Relaxed structures: Pb3O4

In Pb3O4, one O atom in 16 (site 2 of 2) was replaced by P, As or Se. All runs used one cell of 28 atoms, in which the atoms and the lattice relaxed.

P substituting for O (site 2 of 2) in Pb3O4 (P42/mbc), 1 in 16, spin-polarized, relaxed in r2SCAN (VASP):
28
Lattice="-0.037 -0.0147 6.7294 9.1061 -0.0302 -0.0483 -0.0314 8.7676 -0.0204" pbc="T T T"
O 1.216 0.825 0.001
Pb 7.483 5.671 0.043
O 5.773 3.564 0.065
P 1.287 6.591 1.416
Pb 4.477 4.44 1.643
O 5.929 6.045 1.634
Pb 8.996 8.686 1.649
O 7.519 1.411 1.655
O 2.883 3.001 1.686
Pb 7.727 2.984 3.241
O 0.793 1.252 3.341
Pb 3.105 1.397 3.255
O 5.391 3.172 3.258
O 3.628 5.474 3.426
O 8.068 7.639 3.438
Pb 5.831 7.37 3.465
Pb 1.393 5.461 3.89
O 1.651 7.468 4.799
O 6.174 5.735 4.946
Pb 9.073 0.047 4.994
Pb 4.619 4.245 5.011
O 7.62 1.677 5.05
O 3.07 2.722 5.053
O 3.407 5.233 6.543
Pb 3.1 7.601 6.469
O 7.731 7.976 6.545
Pb 6.106 1.201 6.636
Pb 1.486 3.083 6.64

P substituting for O (site 2 of 2) in Pb3O4 (P42/mbc), 1 in 16, spin-polarized, relaxed in PBEsol (Quantum ESPRESSO):
28
Lattice="-0.0591 -0.0253 6.7315 9.0696 -0.0527 -0.0786 -0.0538 8.5268 -0.0348" pbc="T T T"
O 1.207 0.796 0.048
Pb 7.418 5.465 0.036
O 5.77 3.459 0.077
P 1.078 6.195 1.237
Pb 4.448 4.319 1.643
O 5.892 5.932 1.61
Pb 8.911 8.358 1.608
O 7.366 1.231 1.693
O 2.826 2.934 1.695
Pb 3.059 1.293 3.229
Pb 7.664 2.893 3.178
O 5.323 3.014 3.24
O 0.736 1.255 3.289
O 3.639 5.372 3.42
O 8.086 7.306 3.444
Pb 5.828 7.177 3.484
Pb 1.382 5.394 3.828
O 1.75 7.421 4.698
O 6.205 5.479 4.881
Pb -0.021 0.108 5.038
Pb 4.572 4.094 4.999
O 7.614 1.68 5.054
O 3.056 2.557 5.07
O 7.626 7.736 6.446
O 3.361 5.073 6.538
Pb 6.064 1.079 6.578
Pb 1.482 3.072 6.621
Pb 2.933 7.467 6.565

As substituting for O (site 2 of 2) in Pb3O4 (P42/mbc), 1 in 16, spin-polarized, relaxed in r2SCAN (VASP):
28
Lattice="-0.0214 -0.0243 6.7479 8.7042 -0.0382 -0.0299 -0.0371 9.1773 -0.0316" pbc="T T T"
O 5.495 3.687 0.044
O 7.379 8.334 -0.026
Pb 5.66 1.349 0.056
Pb 7.282 6.022 0.051
Pb 0.038 0.074 1.648
O 7.239 1.538 1.643
O 5.685 6.193 1.636
O 2.632 3.149 1.667
Pb 4.233 4.609 1.665
As 2.26 7.913 1.991
Pb 3.021 1.631 3.287
O 5.096 3.311 3.251
O 7.841 7.89 3.323
Pb 7.447 2.912 3.396
Pb 5.569 7.571 3.394
O 0.699 1.312 3.515
O 3.418 5.641 3.495
Pb 1.007 6.02 3.601
Pb 8.567 -0.044 5.046
O 6.932 1.402 4.978
Pb 4.415 4.448 5.037
O 5.935 6 4.997
O 2.921 2.896 5.11
O 1.159 7.411 5.316
Pb 3.212 7.668 6.121
O 1.042 0.981 6.591
Pb 1.284 3.218 6.586
O 3.191 5.448 6.628

As substituting for O (site 2 of 2) in Pb3O4 (P42/mbc), 1 in 16, spin-polarized, relaxed in PBEsol (Quantum ESPRESSO):
28
Lattice="-0.0373 -0.0365 6.7418 8.573 -0.0368 -0.0507 -0.0355 9.0831 -0.0484" pbc="T T T"
O 5.448 3.674 0.02
Pb 7.198 5.959 0.042
O 7.243 8.279 -0.023
Pb 5.582 1.33 0.063
Pb 0.089 0.077 1.65
O 7.221 1.607 1.569
O 2.527 3.133 1.643
Pb 4.151 4.567 1.619
O 5.576 6.164 1.595
As 2.359 7.89 2.109
Pb 2.979 1.628 3.239
O 4.995 3.242 3.194
O 7.72 7.794 3.258
Pb 7.356 2.881 3.391
O 3.358 5.6 3.448
Pb 5.432 7.482 3.381
Pb 0.894 5.987 3.536
O 0.671 1.322 3.554
O 6.765 1.348 4.929
O 5.895 5.912 4.941
Pb 4.347 4.401 4.999
Pb 8.367 9.012 4.982
O 2.931 2.789 5.112
O 1.005 7.22 5.365
Pb 3.061 7.597 6.143
Pb 1.24 3.146 6.515
O 1.098 0.893 6.555
O 3.085 5.355 6.576

Se substituting for O (site 2 of 2) in Pb3O4 (P42/mbc), 1 in 16, relaxed in r2SCAN (VASP):
28
Lattice="0.0091 -0.0203 6.7232 9.4973 -0.0727 0.0156 -0.0854 8.4382 -0.0301" pbc="T T T"
Pb 7.707 5.252 0.039
O 1.183 0.804 0.075
O 5.9 3.345 0.08
Se 1.219 6.214 1.37
O 7.815 1.373 1.714
O 3.023 2.877 1.733
Pb 4.662 4.259 1.679
O 6.201 5.769 1.673
Pb 9.28 8.353 1.702
O 0.835 1.215 3.315
Pb 3.158 1.228 3.279
O 5.594 2.976 3.293
Pb 7.916 2.952 3.317
O 3.842 5.31 3.467
Pb 6.146 7.119 3.477
O 8.427 7.299 3.466
Pb 1.617 5.229 3.907
O 1.732 7.256 4.821
Pb 0.01 0.089 5.041
Pb 4.8 4.051 5.037
O 6.412 5.482 4.951
O 7.988 1.593 5.107
O 3.206 2.565 5.078
Pb 3.14 7.43 6.533
O 3.626 5.071 6.583
O 8.139 7.598 6.608
Pb 6.477 1.018 6.677
Pb 1.664 3.056 6.696

Se substituting for O (site 2 of 2) in Pb3O4 (P42/mbc), 1 in 16, relaxed in PBEsol (Quantum ESPRESSO):
28
Lattice="-0.0081 -0.0287 6.7162 9.4629 -0.0699 -0.0085 -0.0837 8.2909 -0.0408" pbc="T T T"
Pb 7.684 5.111 0.049
O 1.186 0.795 0.087
O 5.871 3.272 0.085
Se 1.214 6.064 1.317
O 6.166 5.705 1.641
O 7.724 1.296 1.717
O 2.95 2.876 1.746
Pb 4.63 4.198 1.667
Pb 9.235 8.191 1.668
Pb 3.116 1.186 3.246
O 0.795 1.231 3.298
O 5.533 2.884 3.262
Pb 7.854 2.91 3.286
O 8.425 7.118 3.439
O 3.853 5.261 3.462
Pb 6.143 6.986 3.484
Pb 1.628 5.149 3.874
O 1.764 7.189 4.761
O 6.455 5.3 4.897
Pb 0.002 0.096 5.031
Pb 4.775 3.96 5.019
O 7.953 1.596 5.1
O 3.192 2.471 5.073
Pb 3.091 7.373 6.528
O 8.098 7.444 6.548
Pb 6.436 0.944 6.633
O 3.588 4.984 6.551
Pb 1.648 3.044 6.656
